Relaxed structures: TiSiC2

Biaxial strain was applied to TiSiC2 in the (0001) plane. Positive strain is tensile. Indices refer to the conventional cell of the ordered crystal (P3m1). The atoms and the rest of the lattice relaxed, so that the only stress is the imposed one.

TiSiC2 (P3m1), relaxed in LDA:
{"group": "P3m1", "cell": {"a": 3.152, "c": 15.775}, "sites": [["C", "1a", 0, 0, 0.3765], ["C", "1a", 0, 0, 0.8657], ["C", "1b", "1/3", "2/3", 0.0446], ["C", "1b", "1/3", "2/3", 0.7099], ["C", "1c", "2/3", "1/3", 0.2005], ["C", "1c", "2/3", "1/3", 0.5528], ["Si", "1b", "1/3", "2/3", 0.1643], ["Si", "1b", "1/3", "2/3", 0.8304], ["Si", "1c", "2/3", "1/3", 0.6718], ["Ti", "1a", 0, 0, 0.5039], ["Ti", "1a", 0, 0, 0.9952], ["Ti", "1c", "2/3", "1/3", 0.3307]]}

TiSiC2 (P3m1), -1% biaxial strain in the (0001) plane, relaxed in LDA:
{"group": "P3m1", "cell": {"a": 3.12, "c": 15.869}, "sites": [["C", "1a", 0, 0, 0.3769], ["C", "1a", 0, 0, 0.8656], ["C", "1b", "1/3", "2/3", 0.045], ["C", "1b", "1/3", "2/3", 0.7102], ["C", "1c", "2/3", "1/3", 0.2003], ["C", "1c", "2/3", "1/3", 0.5539], ["Si", "1b", "1/3", "2/3", 0.164], ["Si", "1b", "1/3", "2/3", 0.83], ["Si", "1c", "2/3", "1/3", 0.6721], ["Ti", "1a", 0, 0, 0.5038], ["Ti", "1a", 0, 0, 0.9946], ["Ti", "1c", "2/3", "1/3", 0.3298]]}

TiSiC2 (P3m1), -1% biaxial strain in the (0001) plane, relaxed in r2SCAN:
{"group": "P3m1", "cell": {"a": 3.156, "c": 16.024}, "sites": [["C", "1a", 0, 0, 0.3771], ["C", "1a", 0, 0, 0.8653], ["C", "1b", "1/3", "2/3", 0.0449], ["C", "1b", "1/3", "2/3", 0.7102], ["C", "1c", "2/3", "1/3", 0.1998], ["C", "1c", "2/3", "1/3", 0.5544], ["Si", "1b", "1/3", "2/3", 0.1634], ["Si", "1b", "1/3", "2/3", 0.8296], ["Si", "1c", "2/3", "1/3", 0.6722], ["Ti", "1a", 0, 0, 0.5046], ["Ti", "1a", 0, 0, 0.9949], ["Ti", "1c", "2/3", "1/3", 0.3299]]}

TiSiC2 (P3m1), +1% biaxial strain in the (0001) plane, relaxed in LDA:
{"group": "P3m1", "cell": {"a": 3.183, "c": 15.677}, "sites": [["C", "1a", 0, 0, 0.376], ["C", "1a", 0, 0, 0.8657], ["C", "1b", "1/3", "2/3", 0.0442], ["C", "1b", "1/3", "2/3", 0.7095], ["C", "1c", "2/3", "1/3", 0.2007], ["C", "1c", "2/3", "1/3", 0.5516], ["Si", "1b", "1/3", "2/3", 0.1647], ["Si", "1b", "1/3", "2/3", 0.8307], ["Si", "1c", "2/3", "1/3", 0.6714], ["Ti", "1a", 0, 0, 0.504], ["Ti", "1a", 0, 0, 0.9959], ["Ti", "1c", "2/3", "1/3", 0.3316]]}

TiSiC2 (P3m1), +1% biaxial strain in the (0001) plane, relaxed in r2SCAN:
{"group": "P3m1", "cell": {"a": 3.22, "c": 15.848}, "sites": [["C", "1a", 0, 0, 0.3763], ["C", "1a", 0, 0, 0.8655], ["C", "1b", "1/3", "2/3", 0.0441], ["C", "1b", "1/3", "2/3", 0.7096], ["C", "1c", "2/3", "1/3", 0.2003], ["C", "1c", "2/3", "1/3", 0.5523], ["Si", "1b", "1/3", "2/3", 0.1639], ["Si", "1b", "1/3", "2/3", 0.8302], ["Si", "1c", "2/3", "1/3", 0.6715], ["Ti", "1a", 0, 0, 0.5048], ["Ti", "1a", 0, 0, 0.9961], ["Ti", "1c", "2/3", "1/3", 0.3316]]}

TiSiC2 (P3m1), +2% biaxial strain in the (0001) plane, relaxed in LDA:
{"group": "P3m1", "cell": {"a": 3.215, "c": 15.576}, "sites": [["C", "1a", 0, 0, 0.3756], ["C", "1a", 0, 0, 0.8658], ["C", "1b", "1/3", "2/3", 0.0438], ["C", "1b", "1/3", "2/3", 0.7092], ["C", "1c", "2/3", "1/3", 0.2011], ["C", "1c", "2/3", "1/3", 0.5504], ["Si", "1b", "1/3", "2/3", 0.165], ["Si", "1b", "1/3", "2/3", 0.8311], ["Si", "1c", "2/3", "1/3", 0.671], ["Ti", "1a", 0, 0, 0.5041], ["Ti", "1a", 0, 0, 0.9966], ["Ti", "1c", "2/3", "1/3", 0.3326]]}

TiSiC2 (P3m1), +2% biaxial strain in the (0001) plane, relaxed in r2SCAN:
{"group": "P3m1", "cell": {"a": 3.252, "c": 15.757}, "sites": [["C", "1a", 0, 0, 0.376], ["C", "1a", 0, 0, 0.8656], ["C", "1b", "1/3", "2/3", 0.0437], ["C", "1b", "1/3", "2/3", 0.7093], ["C", "1c", "2/3", "1/3", 0.2006], ["C", "1c", "2/3", "1/3", 0.5512], ["Si", "1b", "1/3", "2/3", 0.1642], ["Si", "1b", "1/3", "2/3", 0.8305], ["Si", "1c", "2/3", "1/3", 0.671], ["Ti", "1a", 0, 0, 0.5049], ["Ti", "1a", 0, 0, 0.9967], ["Ti", "1c", "2/3", "1/3", 0.3325]]}

TiSiC2 (P3m1), +2% biaxial strain in the (0001) plane, other dimensions held, relaxed in LDA:
{"group": "P3m1", "cell": {"a": 3.215, "c": 15.775}, "sites": [["C", "1a", 0, 0, 0.376], ["C", "1a", 0, 0, 0.8659], ["C", "1b", "1/3", "2/3", 0.044], ["C", "1b", "1/3", "2/3", 0.7094], ["C", "1c", "2/3", "1/3", 0.201], ["C", "1c", "2/3", "1/3", 0.5512], ["Si", "1b", "1/3", "2/3", 0.1646], ["Si", "1b", "1/3", "2/3", 0.8307], ["Si", "1c", "2/3", "1/3", 0.6711], ["Ti", "1a", 0, 0, 0.5041], ["Ti", "1a", 0, 0, 0.9962], ["Ti", "1c", "2/3", "1/3", 0.3321]]}

TiSiC2 (P3m1), +2% biaxial strain in the (0001) plane, other dimensions held, relaxed in r2SCAN:
{"group": "P3m1", "cell": {"a": 3.252, "c": 15.937}, "sites": [["C", "1a", 0, 0, 0.3763], ["C", "1a", 0, 0, 0.8656], ["C", "1b", "1/3", "2/3", 0.044], ["C", "1b", "1/3", "2/3", 0.7095], ["C", "1c", "2/3", "1/3", 0.2005], ["C", "1c", "2/3", "1/3", 0.5519], ["Si", "1b", "1/3", "2/3", 0.1639], ["Si", "1b", "1/3", "2/3", 0.8301], ["Si", "1c", "2/3", "1/3", 0.6712], ["Ti", "1a", 0, 0, 0.5049], ["Ti", "1a", 0, 0, 0.9964], ["Ti", "1c", "2/3", "1/3", 0.332]]}
